Relaxed structures: TiVCo2Sb2

In TiVCo2Sb2, every Sb atom was replaced by P, As or Bi. Each began in the structure of TiVCo2Sb2, and the atoms and the lattice relaxed within its symmetry.

TiVCo2Sb2 (P-4m2), spin-polarized, relaxed in BLYP (VASP):
{"group": "P-4m2", "cell": {"a": 4.208, "c": 5.969}, "sites": [["Co", "2g", 0, 0.5, 0.7497], ["Sb", "1b", 0.5, 0.5, 0], ["Sb", "1d", 0, 0, 0.5], ["Ti", "1a", 0, 0, 0], ["V", "1c", 0.5, 0.5, 0.5]]}

TiVCo2Sb2 (P-4m2), spin-polarized, relaxed in r2SCAN+rVV10 (our DFT code):
{"group": "P-4m2", "cell": {"a": 4.105, "c": 5.829}, "sites": [["Co", "2g", 0, 0.5, 0.7498], ["Sb", "1b", 0.5, 0.5, 0], ["Sb", "1d", 0, 0, 0.5], ["Ti", "1a", 0, 0, 0], ["V", "1c", 0.5, 0.5, 0.5]]}

TiVCo2Sb2 (P-4m2), spin-polarized, relaxed in MS0 (VASP):
{"group": "P-4m2", "cell": {"a": 4.105, "c": 5.825}, "sites": [["Co", "2g", 0, 0.5, 0.7494], ["Sb", "1b", 0.5, 0.5, 0], ["Sb", "1d", 0, 0, 0.5], ["Ti", "1a", 0, 0, 0], ["V", "1c", 0.5, 0.5, 0.5]]}

TiVCo2P2 (P-4m2), spin-polarized, relaxed in PBEsol (our DFT code):
{"group": "P-4m2", "cell": {"a": 3.778, "c": 5.362}, "sites": [["Co", "2g", 0, 0.5, 0.746], ["P", "1b", 0.5, 0.5, 0], ["P", "1d", 0, 0, 0.5], ["Ti", "1a", 0, 0, 0], ["V", "1c", 0.5, 0.5, 0.5]]}

TiVCo2P2 (P-4m2), spin-polarized, relaxed in r2SCAN+rVV10 (our DFT code):
{"group": "P-4m2", "cell": {"a": 3.793, "c": 5.379}, "sites": [["Co", "2g", 0, 0.5, 0.7476], ["P", "1b", 0.5, 0.5, 0], ["P", "1d", 0, 0, 0.5], ["Ti", "1a", 0, 0, 0], ["V", "1c", 0.5, 0.5, 0.5]]}

TiVCo2P2 (P-4m2), spin-polarized, relaxed in MS0 (VASP):
{"group": "P-4m2", "cell": {"a": 3.801, "c": 5.41}, "sites": [["Co", "2g", 0, 0.5, 0.747], ["P", "1b", 0.5, 0.5, 0], ["P", "1d", 0, 0, 0.5], ["Ti", "1a", 0, 0, 0], ["V", "1c", 0.5, 0.5, 0.5]]}

TiVCo2As2 (P-4m2), spin-polarized, relaxed in PBEsol (our DFT code):
{"group": "P-4m2", "cell": {"a": 3.887, "c": 5.514}, "sites": [["As", "1b", 0.5, 0.5, 0], ["As", "1d", 0, 0, 0.5], ["Co", "2g", 0, 0.5, 0.7471], ["Ti", "1a", 0, 0, 0], ["V", "1c", 0.5, 0.5, 0.5]]}

TiVCo2As2 (P-4m2), spin-polarized, relaxed in r2SCAN+rVV10 (our DFT code):
{"group": "P-4m2", "cell": {"a": 3.903, "c": 5.531}, "sites": [["As", "1b", 0.5, 0.5, 0], ["As", "1d", 0, 0, 0.5], ["Co", "2g", 0, 0.5, 0.7483], ["Ti", "1a", 0, 0, 0], ["V", "1c", 0.5, 0.5, 0.5]]}

TiVCo2As2 (P-4m2), spin-polarized, relaxed in MS0 (VASP):
{"group": "P-4m2", "cell": {"a": 3.898, "c": 5.558}, "sites": [["As", "1b", 0.5, 0.5, 0], ["As", "1d", 0, 0, 0.5], ["Co", "2g", 0, 0.5, 0.7479], ["Ti", "1a", 0, 0, 0], ["V", "1c", 0.5, 0.5, 0.5]]}

TiVCo2Bi2 (P-4m2), spin-polarized, relaxed in PBEsol (our DFT code):
{"group": "P-4m2", "cell": {"a": 4.186, "c": 5.935}, "sites": [["Bi", "1b", 0.5, 0.5, 0], ["Bi", "1d", 0, 0, 0.5], ["Co", "2g", 0, 0.5, 0.7493], ["Ti", "1a", 0, 0, 0], ["V", "1c", 0.5, 0.5, 0.5]]}

TiVCo2Bi2 (P-4m2), spin-polarized, relaxed in BLYP (VASP):
{"group": "P-4m2", "cell": {"a": 4.322, "c": 6.128}, "sites": [["Bi", "1b", 0.5, 0.5, 0], ["Bi", "1d", 0, 0, 0.5], ["Co", "2g", 0, 0.5, 0.7501], ["Ti", "1a", 0, 0, 0], ["V", "1c", 0.5, 0.5, 0.5]]}

TiVCo2Bi2 (P-4m2), spin-polarized, relaxed in r2SCAN+rVV10 (our DFT code) (doubtful):
{"group": "P-4m2", "cell": {"a": 4.213, "c": 5.974}, "sites": [["Bi", "1b", 0.5, 0.5, 0], ["Bi", "1d", 0, 0, 0.5], ["Co", "2g", 0, 0.5, 0.7502], ["Ti", "1a", 0, 0, 0], ["V", "1c", 0.5, 0.5, 0.5]]}

TiVCo2Bi2 (P-4m2), spin-polarized, relaxed in MS0 (VASP) (doubtful):
{"group": "P-4m2", "cell": {"a": 4.251, "c": 5.992}, "sites": [["Bi", "1b", 0.5, 0.5, 0], ["Bi", "1d", 0, 0, 0.5], ["Co", "2g", 0, 0.5, 0.7523], ["Ti", "1a", 0, 0, 0], ["V", "1c", 0.5, 0.5, 0.5]]}

TiVCo2Bi2 (P-4m2), held on the lattice of TiVCo2Sb2, spin-polarized, relaxed in r2SCAN (our DFT code):
{"group": "P-4m2", "cell": {"a": 4.119, "c": 5.848}, "sites": [["Bi", "1b", 0.5, 0.5, 0], ["Bi", "1d", 0, 0, 0.5], ["Co", "2g", 0, 0.5, 0.7498], ["Ti", "1a", 0, 0, 0], ["V", "1c", 0.5, 0.5, 0.5]]}

TiVCo2Bi2 (P-4m2), held on the lattice of TiVCo2Sb2, spin-polarized, relaxed in PBEsol (our DFT code):
{"group": "P-4m2", "cell": {"a": 4.086, "c": 5.796}, "sites": [["Bi", "1b", 0.5, 0.5, 0], ["Bi", "1d", 0, 0, 0.5], ["Co", "2g", 0, 0.5, 0.7489], ["Ti", "1a", 0, 0, 0], ["V", "1c", 0.5, 0.5, 0.5]]}

TiVCo2Bi2 (P-4m2), held on the lattice of TiVCo2Sb2, spin-polarized, relaxed in r2SCAN+rVV10 (our DFT code):
{"group": "P-4m2", "cell": {"a": 4.105, "c": 5.829}, "sites": [["Bi", "1b", 0.5, 0.5, 0], ["Bi", "1d", 0, 0, 0.5], ["Co", "2g", 0, 0.5, 0.7497], ["Ti", "1a", 0, 0, 0], ["V", "1c", 0.5, 0.5, 0.5]]}

TiVCo2Bi2 (P-4m2), held on the lattice of TiVCo2Sb2, spin-polarized, relaxed in MS0 (VASP):
{"group": "P-4m2", "cell": {"a": 4.109, "c": 5.826}, "sites": [["Bi", "1b", 0.5, 0.5, 0], ["Bi", "1d", 0, 0, 0.5], ["Co", "2g", 0, 0.5, 0.7507], ["Ti", "1a", 0, 0, 0], ["V", "1c", 0.5, 0.5, 0.5]]}
